Relaxed structures: VPd2Au

In VPd2Au, every Au atom was replaced by Cu, Zn or Ag. Each began in the structure of VPd2Au, and the atoms and the lattice relaxed within its symmetry.

VPd2Au (P4/mmm), relaxed in BLYP (Quantum ESPRESSO):
{"group": "P4/mmm", "cell": {"a": 2.84, "c": 8.134}, "sites": [["Au", "1b", 0, 0, 0.5], ["Pd", "2h", 0.5, 0.5, 0.2208], ["V", "1a", 0, 0, 0]]}

VPd2Au (P4/mmm), relaxed in mBEEF (VASP):
{"group": "P4/mmm", "cell": {"a": 2.741, "c": 7.879}, "sites": [["Au", "1b", 0, 0, 0.5], ["Pd", "2h", 0.5, 0.5, 0.2267], ["V", "1a", 0, 0, 0]]}

VPd2Au (P4/mmm), relaxed in vdW-DF-C09 (SIESTA):
{"group": "P4/mmm", "cell": {"a": 2.752, "c": 7.798}, "sites": [["Au", "1b", 0, 0, 0.5], ["Pd", "2h", 0.5, 0.5, 0.2264], ["V", "1a", 0, 0, 0]]}

VPd2Cu (P4/mmm), relaxed in BLYP (Quantum ESPRESSO):
{"group": "P4/mmm", "cell": {"a": 2.806, "c": 7.482}, "sites": [["Cu", "1b", 0, 0, 0.5], ["Pd", "2h", 0.5, 0.5, 0.2459], ["V", "1a", 0, 0, 0]]}

VPd2Cu (P4/mmm), relaxed in mBEEF (VASP):
{"group": "P4/mmm", "cell": {"a": 2.716, "c": 7.264}, "sites": [["Cu", "1b", 0, 0, 0.5], ["Pd", "2h", 0.5, 0.5, 0.2497], ["V", "1a", 0, 0, 0]]}

VPd2Cu (P4/mmm), relaxed in HSE06 (our DFT code):
{"group": "P4/mmm", "cell": {"a": 2.738, "c": 7.276}, "sites": [["Cu", "1b", 0, 0, 0.5], ["Pd", "2h", 0.5, 0.5, 0.2474], ["V", "1a", 0, 0, 0]]}

VPd2Cu (P4/mmm), relaxed in vdW-DF-C09 (SIESTA):
{"group": "P4/mmm", "cell": {"a": 2.714, "c": 7.241}, "sites": [["Cu", "1b", 0, 0, 0.5], ["Pd", "2h", 0.5, 0.5, 0.2498], ["V", "1a", 0, 0, 0]]}

VPd2Zn (P4/mmm), relaxed in BLYP (Quantum ESPRESSO):
{"group": "P4/mmm", "cell": {"a": 2.822, "c": 7.578}, "sites": [["Pd", "2h", 0.5, 0.5, 0.2474], ["V", "1a", 0, 0, 0], ["Zn", "1b", 0, 0, 0.5]]}

VPd2Zn (P4/mmm), relaxed in mBEEF (VASP):
{"group": "P4/mmm", "cell": {"a": 2.739, "c": 7.397}, "sites": [["Pd", "2h", 0.5, 0.5, 0.2499], ["V", "1a", 0, 0, 0], ["Zn", "1b", 0, 0, 0.5]]}

VPd2Zn (P4/mmm), relaxed in HSE06 (our DFT code):
{"group": "P4/mmm", "cell": {"a": 2.739, "c": 7.423}, "sites": [["Pd", "2h", 0.5, 0.5, 0.2508], ["V", "1a", 0, 0, 0], ["Zn", "1b", 0, 0, 0.5]]}

VPd2Zn (P4/mmm), relaxed in vdW-DF-C09 (SIESTA):
{"group": "P4/mmm", "cell": {"a": 2.732, "c": 7.333}, "sites": [["Pd", "2h", 0.5, 0.5, 0.2503], ["V", "1a", 0, 0, 0], ["Zn", "1b", 0, 0, 0.5]]}

VPd2Ag (P4/mmm), relaxed in BLYP (Quantum ESPRESSO):
{"group": "P4/mmm", "cell": {"a": 2.85, "c": 8.044}, "sites": [["Ag", "1b", 0, 0, 0.5], ["Pd", "2h", 0.5, 0.5, 0.2221], ["V", "1a", 0, 0, 0]]}

VPd2Ag (P4/mmm), relaxed in mBEEF (VASP):
{"group": "P4/mmm", "cell": {"a": 2.763, "c": 7.795}, "sites": [["Ag", "1b", 0, 0, 0.5], ["Pd", "2h", 0.5, 0.5, 0.2263], ["V", "1a", 0, 0, 0]]}

VPd2Ag (P4/mmm), relaxed in HSE06 (our DFT code):
{"group": "P4/mmm", "cell": {"a": 2.78, "c": 7.759}, "sites": [["Ag", "1b", 0, 0, 0.5], ["Pd", "2h", 0.5, 0.5, 0.2253], ["V", "1a", 0, 0, 0]]}

VPd2Ag (P4/mmm), relaxed in vdW-DF-C09 (SIESTA):
{"group": "P4/mmm", "cell": {"a": 2.755, "c": 7.726}, "sites": [["Ag", "1b", 0, 0, 0.5], ["Pd", "2h", 0.5, 0.5, 0.228], ["V", "1a", 0, 0, 0]]}

VPd2Zn (P4/mmm), held on the lattice of VPd2Au, relaxed in PBEsol (our DFT code):
{"group": "P4/mmm", "cell": {"a": 2.746, "c": 7.798}, "sites": [["Pd", "2h", 0.5, 0.5, 0.245], ["V", "1a", 0, 0, 0], ["Zn", "1b", 0, 0, 0.5]]}

VPd2Zn (P4/mmm), held on the lattice of VPd2Au, relaxed in BLYP (Quantum ESPRESSO):
{"group": "P4/mmm", "cell": {"a": 2.84, "c": 8.136}, "sites": [["Pd", "2h", 0.5, 0.5, 0.2379], ["V", "1a", 0, 0, 0], ["Zn", "1b", 0, 0, 0.5]]}

VPd2Zn (P4/mmm), held on the lattice of VPd2Au, relaxed in r2SCAN (our DFT code):
{"group": "P4/mmm", "cell": {"a": 2.762, "c": 7.897}, "sites": [["Pd", "2h", 0.5, 0.5, 0.2456], ["V", "1a", 0, 0, 0], ["Zn", "1b", 0, 0, 0.5]]}

VPd2Zn (P4/mmm), held on the lattice of VPd2Au, relaxed in mBEEF (VASP):
{"group": "P4/mmm", "cell": {"a": 2.741, "c": 7.879}, "sites": [["Pd", "2h", 0.5, 0.5, 0.2437], ["V", "1a", 0, 0, 0], ["Zn", "1b", 0, 0, 0.5]]}

VPd2Zn (P4/mmm), held on the lattice of VPd2Au, relaxed in HSE06 (our DFT code):
{"group": "P4/mmm", "cell": {"a": 2.758, "c": 7.883}, "sites": [["Pd", "2h", 0.5, 0.5, 0.2446], ["V", "1a", 0, 0, 0], ["Zn", "1b", 0, 0, 0.5]]}

VPd2Zn (P4/mmm), held on the lattice of VPd2Au, relaxed in vdW-DF-C09 (SIESTA):
{"group": "P4/mmm", "cell": {"a": 2.752, "c": 7.797}, "sites": [["Pd", "2h", 0.5, 0.5, 0.244], ["V", "1a", 0, 0, 0], ["Zn", "1b", 0, 0, 0.5]]}
